Relaxed structures: CoMoP2

One point defect at a time was put into CoMoP2: Co-on-P antisite; Mo-on-P antisite; Co vacancy. The perfect cell has 32 atoms. Its lattice was held, and the atoms relaxed.

CoMoP2 (P63/mmc), relaxed in r2SCAN:
{"group": "P6_3/mmc", "cell": {"a": 3.293, "c": 11.115}, "sites": [["Co", "2a", 0, 0, 0], ["Mo", "2b", 0, 0, 0.25], ["P", "4f", "1/3", "2/3", 0.6085]]}

CoMoP2 (P63/mmc), relaxed in PBEsol:
{"group": "P6_3/mmc", "cell": {"a": 3.272, "c": 11.051}, "sites": [["Co", "2a", 0, 0, 0], ["Mo", "2b", 0, 0, 0.25], ["P", "4f", "1/3", "2/3", 0.1079]]}

CoMoP2 (P63/mmc), relaxed in r2SCAN+rVV10:
{"group": "P6_3/mmc", "cell": {"a": 3.285, "c": 11.1}, "sites": [["Co", "2a", 0, 0, 0], ["Mo", "2b", 0, 0, 0.25], ["P", "4f", "1/3", "2/3", 0.6083]]}

A neutral Co-on-P antisite in CoMoP2 (P63/mmc), 32-atom cell, spin-polarized, relaxed in r2SCAN:
{"group": "P3m1", "cell": {"a": 6.587, "c": 11.115}, "sites": [["Co", "1a", 0, 0, 0.0927], ["Co", "1b", "1/3", "2/3", 0.0004], ["Co", "1b", "1/3", "2/3", 0.5014], ["Co", "3d", 0.3199, 0.16, 0.5008], ["Co", "3d", 0.3697, 0.1848, 0.9964], ["Mo", "1b", "1/3", "2/3", 0.2526], ["Mo", "1b", "1/3", "2/3", 0.7526], ["Mo", "3d", 0.3289, 0.1645, 0.7484], ["Mo", "3d", 0.3443, 0.1721, 0.2526], ["P", "1a", 0, 0, 0.3767], ["P", "1c", "2/3", "1/3", 0.6012], ["P", "1c", "2/3", "1/3", 0.8723], ["P", "3d", 0.0034, 0.5017, 0.1117], ["P", "3d", 0.1625, 0.325, 0.8991], ["P", "3d", 0.1685, 0.337, 0.6111], ["P", "3d", 0.5017, 0.0033, 0.3966]]}

A neutral Co-on-P antisite in CoMoP2 (P63/mmc), 32-atom cell, spin-polarized, relaxed in PBEsol:
{"group": "P3m1", "cell": {"a": 6.543, "c": 11.051}, "sites": [["Co", "1a", 0, 0, 0.0943], ["Co", "1b", "1/3", "2/3", 0.5007], ["Co", "1b", "1/3", "2/3", 0.9997], ["Co", "3d", 0.3186, 0.1593, 0.5007], ["Co", "3d", 0.3652, 0.1826, 0.9971], ["Mo", "1b", "1/3", "2/3", 0.2523], ["Mo", "1b", "1/3", "2/3", 0.7529], ["Mo", "3d", 0.3292, 0.1646, 0.7487], ["Mo", "3d", 0.3432, 0.1716, 0.2518], ["P", "1a", 0, 0, 0.3775], ["P", "1c", "2/3", "1/3", 0.6007], ["P", "1c", "2/3", "1/3", 0.8752], ["P", "3d", 0.0048, 0.5024, 0.1109], ["P", "3d", 0.1625, 0.325, 0.8992], ["P", "3d", 0.1687, 0.3375, 0.6107], ["P", "3d", 0.502, 0.004, 0.3965]]}

A neutral Co-on-P antisite in CoMoP2 (P63/mmc), 32-atom cell, spin-polarized, relaxed in r2SCAN+rVV10:
{"group": "P3m1", "cell": {"a": 6.571, "c": 11.1}, "sites": [["Co", "1a", 0, 0, 0.0926], ["Co", "1b", "1/3", "2/3", 0.0003], ["Co", "1b", "1/3", "2/3", 0.5013], ["Co", "3d", 0.3195, 0.1597, 0.5007], ["Co", "3d", 0.3698, 0.1849, 0.9965], ["Mo", "1b", "1/3", "2/3", 0.2527], ["Mo", "1b", "1/3", "2/3", 0.7527], ["Mo", "3d", 0.3289, 0.1644, 0.7484], ["Mo", "3d", 0.3441, 0.172, 0.2525], ["P", "1a", 0, 0, 0.3769], ["P", "1c", "2/3", "1/3", 0.6011], ["P", "1c", "2/3", "1/3", 0.8724], ["P", "3d", 0.0036, 0.5018, 0.1116], ["P", "3d", 0.1625, 0.3249, 0.8993], ["P", "3d", 0.1686, 0.3372, 0.611], ["P", "3d", 0.5017, 0.0034, 0.3967]]}

A neutral Mo-on-P antisite in CoMoP2 (P63/mmc), 32-atom cell, relaxed in r2SCAN:
{"group": "P3m1", "cell": {"a": 6.587, "c": 11.115}, "sites": [["Co", "1b", "1/3", "2/3", 0.0021], ["Co", "1b", "1/3", "2/3", 0.5021], ["Co", "3d", 0.3227, 0.1613, 0.5014], ["Co", "3d", 0.3779, 0.189, 0.9995], ["Mo", "1a", 0, 0, 0.0784], ["Mo", "1b", "1/3", "2/3", 0.2539], ["Mo", "1b", "1/3", "2/3", 0.7521], ["Mo", "3d", 0.3265, 0.1632, 0.748], ["Mo", "3d", 0.3391, 0.1695, 0.253], ["P", "1a", 0, 0, 0.3833], ["P", "1c", "2/3", "1/3", 0.6024], ["P", "1c", "2/3", "1/3", 0.8664], ["P", "3d", 0.0057, 0.5029, 0.1143], ["P", "3d", 0.1656, 0.3313, 0.8965], ["P", "3d", 0.1687, 0.3373, 0.6093], ["P", "3d", 0.5009, 0.0018, 0.3979]]}

A neutral Mo-on-P antisite in CoMoP2 (P63/mmc), 32-atom cell, relaxed in PBEsol:
{"group": "P3m1", "cell": {"a": 6.543, "c": 11.051}, "sites": [["Co", "1b", "1/3", "2/3", 0.0017], ["Co", "1b", "1/3", "2/3", 0.5017], ["Co", "3d", 0.3206, 0.1603, 0.5015], ["Co", "3d", 0.379, 0.1895, 0.9992], ["Mo", "1a", 0, 0, 0.0783], ["Mo", "1b", "1/3", "2/3", 0.2543], ["Mo", "1b", "1/3", "2/3", 0.7524], ["Mo", "3d", 0.3256, 0.1628, 0.7477], ["Mo", "3d", 0.3395, 0.1698, 0.2532], ["P", "1a", 0, 0, 0.3833], ["P", "1c", "2/3", "1/3", 0.6015], ["P", "1c", "2/3", "1/3", 0.866], ["P", "3d", 0.0068, 0.5034, 0.114], ["P", "3d", 0.1653, 0.3307, 0.8971], ["P", "3d", 0.1691, 0.3382, 0.6089], ["P", "3d", 0.5014, 0.0028, 0.3987]]}

A neutral Mo-on-P antisite in CoMoP2 (P63/mmc), 32-atom cell, relaxed in r2SCAN+rVV10:
{"group": "P3m1", "cell": {"a": 6.571, "c": 11.1}, "sites": [["Co", "1b", "1/3", "2/3", 0.002], ["Co", "1b", "1/3", "2/3", 0.502], ["Co", "3d", 0.3228, 0.1614, 0.5014], ["Co", "3d", 0.3783, 0.1891, 0.9994], ["Mo", "1a", 0, 0, 0.0785], ["Mo", "1b", "1/3", "2/3", 0.254], ["Mo", "1b", "1/3", "2/3", 0.7521], ["Mo", "3d", 0.3263, 0.1631, 0.748], ["Mo", "3d", 0.3388, 0.1694, 0.253], ["P", "1a", 0, 0, 0.3838], ["P", "1c", "2/3", "1/3", 0.6024], ["P", "1c", "2/3", "1/3", 0.8664], ["P", "3d", 0.0059, 0.5029, 0.1142], ["P", "3d", 0.1656, 0.3312, 0.8966], ["P", "3d", 0.1687, 0.3374, 0.6091], ["P", "3d", 0.501, 0.0019, 0.3979]]}

A neutral Co vacancy in CoMoP2 (P63/mmc), 32-atom cell, relaxed in r2SCAN:
{"group": "P-3m1", "cell": {"a": 6.587, "c": 11.115}, "sites": [["Co", "1b", 0, 0, 0.5], ["Co", "3e", 0, 0.5, 0], ["Co", "3f", 0, 0.5, 0.5], ["Mo", "2c", 0, 0, 0.2451], ["Mo", "6i", 0.004, 0.502, 0.2505], ["P", "2d", "1/3", "2/3", 0.6074], ["P", "2d", "1/3", "2/3", 0.8879], ["P", "6i", 0.1669, 0.3337, 0.1085], ["P", "6i", 0.1671, 0.3342, 0.3919]]}

A neutral Co vacancy in CoMoP2 (P63/mmc), 32-atom cell, relaxed in PBEsol:
{"group": "P-3m1", "cell": {"a": 6.543, "c": 11.051}, "sites": [["Co", "1b", 0, 0, 0.5], ["Co", "3e", 0, 0.5, 0], ["Co", "3f", 0, 0.5, 0.5], ["Mo", "2c", 0, 0, 0.2454], ["Mo", "6i", 0.0039, 0.5019, 0.2503], ["P", "2d", "1/3", "2/3", 0.6075], ["P", "2d", "1/3", "2/3", 0.8888], ["P", "6i", 0.1659, 0.3318, 0.1071], ["P", "6i", 0.1672, 0.3343, 0.3923]]}

A neutral Co vacancy in CoMoP2 (P63/mmc), 32-atom cell, relaxed in r2SCAN+rVV10:
{"group": "P-3m1", "cell": {"a": 6.571, "c": 11.1}, "sites": [["Co", "1b", 0, 0, 0.5], ["Co", "3e", 0, 0.5, 0], ["Co", "3f", 0, 0.5, 0.5], ["Mo", "2c", 0, 0, 0.2451], ["Mo", "6i", 0.004, 0.502, 0.2504], ["P", "2d", "1/3", "2/3", 0.6074], ["P", "2d", "1/3", "2/3", 0.8881], ["P", "6i", 0.1666, 0.3332, 0.1081], ["P", "6i", 0.1671, 0.3343, 0.3919]]}
